Relaxed structures: Ga2AlN3

In Ga2AlN3, every Ga atom was replaced by B, Sc or In. Each began in the structure of Ga2AlN3, and the atoms and the lattice relaxed within its symmetry.

B2AlN3 (P3m1), relaxed in PBEsol (VASP):
{"group": "P3m1", "cell": {"a": 2.738, "c": 13.625}, "sites": [["Al", "1a", 0, 0, 0.1813], ["Al", "1c", "2/3", "1/3", 0.9873], ["B", "1a", 0, 0, 0.5036], ["B", "1a", 0, 0, 0.8099], ["B", "1c", "2/3", "1/3", 0.3504], ["B", "1c", "2/3", "1/3", 0.6567], ["N", "1a", 0, 0, 0.0458], ["N", "1a", 0, 0, 0.3897], ["N", "1a", 0, 0, 0.6956], ["N", "1c", "2/3", "1/3", 0.2388], ["N", "1c", "2/3", "1/3", 0.5426], ["N", "1c", "2/3", "1/3", 0.8482]]}

Sc2AlN3 (P-3m1), relaxed in PBEsol (VASP):
{"group": "P-3m1", "cell": {"a": 3.614, "c": 12.892}, "sites": [["Al", "2d", "1/3", "2/3", 0.9224], ["N", "2d", "1/3", "2/3", 0.0727], ["N", "2d", "1/3", "2/3", 0.4132], ["N", "2d", "1/3", "2/3", 0.7634], ["Sc", "2d", "1/3", "2/3", 0.2372], ["Sc", "2d", "1/3", "2/3", 0.5876]]}

In2AlN3 (P3m1), relaxed in PBEsol (VASP):
{"group": "P3m1", "cell": {"a": 3.393, "c": 16.588}, "sites": [["Al", "1a", 0, 0, 0.1543], ["Al", "1c", "2/3", "1/3", 0.0102], ["In", "1a", 0, 0, 0.4949], ["In", "1a", 0, 0, 0.8499], ["In", "1c", "2/3", "1/3", 0.3171], ["In", "1c", "2/3", "1/3", 0.6724], ["N", "1a", 0, 0, 0.0411], ["N", "1a", 0, 0, 0.3651], ["N", "1a", 0, 0, 0.7201], ["N", "1c", "2/3", "1/3", 0.185], ["N", "1c", "2/3", "1/3", 0.5426], ["N", "1c", "2/3", "1/3", 0.8973]]}

Sc2AlN3 (P3m1), held on the lattice of Ga2AlN3, relaxed in PBEsol (VASP):
{"group": "P3m1", "cell": {"a": 3.158, "c": 15.367}, "sites": [["Al", "1a", 0, 0, 0.1571], ["Al", "1c", "2/3", "1/3", 0.0096], ["N", "1a", 0, 0, 0.0385], ["N", "1a", 0, 0, 0.3657], ["N", "1a", 0, 0, 0.7183], ["N", "1c", "2/3", "1/3", 0.1877], ["N", "1c", "2/3", "1/3", 0.542], ["N", "1c", "2/3", "1/3", 0.8921], ["Sc", "1a", 0, 0, 0.4966], ["Sc", "1a", 0, 0, 0.8493], ["Sc", "1c", "2/3", "1/3", 0.3202], ["Sc", "1c", "2/3", "1/3", 0.6729]]}
